Relaxed structures: Ta3MoSe8

The amount of P in Ta3MoSe8 was varied, by putting it in place of one Se atom (site 7 of 8) in cells of 24 and 12 atoms. In each cell the atoms and the lattice relaxed.

Ta3MoSe8 (Cm), relaxed in rev-vdW-DF2 (Quantum ESPRESSO):
{"group": "Cm", "cell": {"a": 25.672, "b": 3.416, "c": 5.923, "beta": 94.5}, "sites": [["Mo", "2a", 0.1248, 0, 0.7065], ["Se", "2a", 0.0595, 0, 0.3553], ["Se", "2a", 0.0605, 0.5, 0.8492], ["Se", "2a", 0.189, 0.5, 0.8927], ["Se", "2a", 0.19, 0, 0.3999], ["Se", "2a", 0.3092, 0.5, 0.6027], ["Se", "2a", 0.3093, 0, 0.1034], ["Se", "2a", 0.441, 0, 0.1477], ["Se", "2a", 0.4413, 0.5, 0.6479], ["Ta", "2a", 0.1249, 0.5, 0.2099], ["Ta", "2a", 0.3752, 0.5, 0.9581], ["Ta", "2a", 0.3754, 0, 0.4599]]}

Ta3MoSe8 (Cm), relaxed in LDA (SIESTA):
{"group": "Cm", "cell": {"a": 24.803, "b": 3.376, "c": 5.858, "beta": 94.57}, "sites": [["Mo", "2a", 0.1249, 0, 0.7072], ["Se", "2a", 0.0573, 0, 0.3539], ["Se", "2a", 0.0581, 0.5, 0.8491], ["Se", "2a", 0.1916, 0.5, 0.894], ["Se", "2a", 0.1922, 0, 0.3996], ["Se", "2a", 0.3065, 0.5, 0.6018], ["Se", "2a", 0.3075, 0, 0.1038], ["Se", "2a", 0.4426, 0, 0.149], ["Se", "2a", 0.4438, 0.5, 0.6481], ["Ta", "2a", 0.1249, 0.5, 0.2082], ["Ta", "2a", 0.3751, 0.5, 0.9549], ["Ta", "2a", 0.3754, 0, 0.4637]]}

P substituting for Se (site 7 of 8) in Ta3MoSe8 (Cm), 6.25% P, relaxed in r2SCAN+D3(BJ) (VASP):
24
Lattice="0.0048 6.8396 -0.008 0.4568 -3.4126 -5.8969 -12.823 -1.7188 0.0385" pbc="T T T"
Se -4.462 -1.704 -5.284
P -4.363 1.679 -5.259
Se -1.192 -1.693 -5.04
Se -1.074 1.712 -5.026
Ta -9.252 -3.367 -4.608
Ta -9.25 -0.059 -4.612
Se -11.019 -1.714 -3.775
Se -10.94 1.708 -3.761
Se -7.639 -1.713 -3.512
Se -7.703 1.705 -3.516
Ta -2.989 1.76 -3.276
Ta -2.966 -1.761 -3.158
Se -4.688 0.001 -2.339
Se -4.746 3.419 -2.346
Se -1.416 0.013 -2.092
Se -1.356 3.423 -2.083
Mo -9.476 -1.715 -1.741
Mo -9.472 1.702 -1.662
Se -11.168 -0.023 -0.85
Se -11.163 3.432 -0.856
Se -7.932 -0.033 -0.598
Se -7.931 3.437 -0.602
Ta -3.228 3.512 -0.253
Ta -3.228 -0.069 -0.209

P substituting for Se (site 7 of 8) in Ta3MoSe8 (Cm), 6.25% P, relaxed in rev-vdW-DF2 (Quantum ESPRESSO):
24
Lattice="0.002 6.8239 0.0001 0.4562 -3.4119 -5.8977 -12.7985 -1.7096 0.0338" pbc="T T T"
Se -4.504 -1.706 -5.279
P -4.348 1.706 -5.273
Se -1.136 -1.707 -5.026
Se -1.071 1.706 -5.021
Ta -9.238 -3.409 -4.627
Ta -9.237 -0.009 -4.628
Se -10.986 -1.709 -3.771
Se -10.971 1.703 -3.766
Se -7.647 -1.71 -3.511
Se -7.645 1.703 -3.517
Ta -2.96 -1.707 -3.188
Ta -2.98 1.706 -3.239
Se -4.727 -0.005 -2.341
Se -4.727 3.417 -2.341
Se -1.361 0 -2.075
Se -1.359 3.412 -2.075
Mo -9.467 -1.71 -1.707
Mo -9.455 1.703 -1.696
Se -11.176 -0.002 -0.856
Se -11.173 3.408 -0.857
Se -7.895 -0.014 -0.601
Se -7.894 3.419 -0.602
Ta -3.22 -0.041 -0.219
Ta -3.218 3.453 -0.219

P substituting for Se (site 7 of 8) in Ta3MoSe8 (Cm), 6.25% P, relaxed in LDA (SIESTA):
24
Lattice="0.0027 6.7507 -0.0079 0.4517 -3.3683 -5.8238 -12.3721 -1.6929 0.0596" pbc="T T T"
Se -4.376 -1.684 -5.209
P -4.239 1.669 -5.193
Se -1.057 -1.675 -4.96
Se -0.965 1.695 -4.956
Ta -8.923 -3.341 -4.556
Ta -8.923 -0.034 -4.56
Se -10.689 -1.688 -3.715
Se -10.637 1.689 -3.709
Se -7.318 -1.686 -3.453
Se -7.347 1.687 -3.466
Ta -2.873 1.727 -3.21
Ta -2.856 -1.725 -3.119
Se -4.597 -0.002 -2.304
Se -4.641 3.378 -2.311
Se -1.28 0.009 -2.05
Se -1.232 3.377 -2.045
Mo -9.149 -1.689 -1.681
Mo -9.137 1.683 -1.637
Se -10.864 -0.009 -0.827
Se -10.859 3.379 -0.832
Se -7.57 -0.023 -0.569
Se -7.571 3.392 -0.573
Ta -3.11 -0.055 -0.201
Ta -3.109 3.444 -0.238

P substituting for Se (site 7 of 8) in Ta3MoSe8 (Cm), 12.5% P, relaxed in r2SCAN+D3(BJ) (VASP):
12
Lattice="0 3.4049 0 -0.4337 0 5.9211 12.7835 -1.7025 0.0147" pbc="T T T"
P 7.966 0 0.648
Se 11.228 0 0.898
Ta 3.114 1.702 1.238
Se 1.391 0 2.097
Se 4.702 0 2.332
Ta 9.344 0 2.675
Se 7.629 1.702 3.603
Se 10.92 1.702 3.862
Mo 2.907 0 4.155
Se 1.218 1.702 5.024
Se 4.453 1.702 5.268
Ta 9.079 1.702 5.788

P substituting for Se (site 7 of 8) in Ta3MoSe8 (Cm), 12.5% P, relaxed in rev-vdW-DF2 (Quantum ESPRESSO):
12
Lattice="0 3.4034 0 -0.4355 0 5.8966 12.769 -1.7017 0.0096" pbc="T T T"
P 7.951 0 0.666
Se 11.219 0 0.889
Ta 3.108 1.702 1.215
Se 1.371 0 2.087
Se 4.71 0 2.324
Ta 9.337 0 2.693
Se 7.58 1.702 3.576
Se 10.952 1.702 3.842
Mo 2.9 0 4.149
Se 1.185 1.702 4.995
Se 4.476 1.702 5.246
Ta 9.066 1.702 5.72

P substituting for Se (site 7 of 8) in Ta3MoSe8 (Cm), 12.5% P, relaxed in LDA (SIESTA):
12
Lattice="0 3.3642 0 -0.4182 0 5.8275 12.3537 -1.6821 0.0164" pbc="T T T"
P 7.657 0 0.685
Se 10.908 0 0.894
Ta 3.001 1.682 1.183
Se 1.267 0 2.049
Se 4.606 0 2.274
Ta 9.044 0 2.676
Se 7.292 1.682 3.552
Se 10.65 1.682 3.818
Mo 2.805 0 4.091
Se 1.084 1.682 4.928
Se 4.388 1.682 5.178
Ta 8.77 1.682 5.679
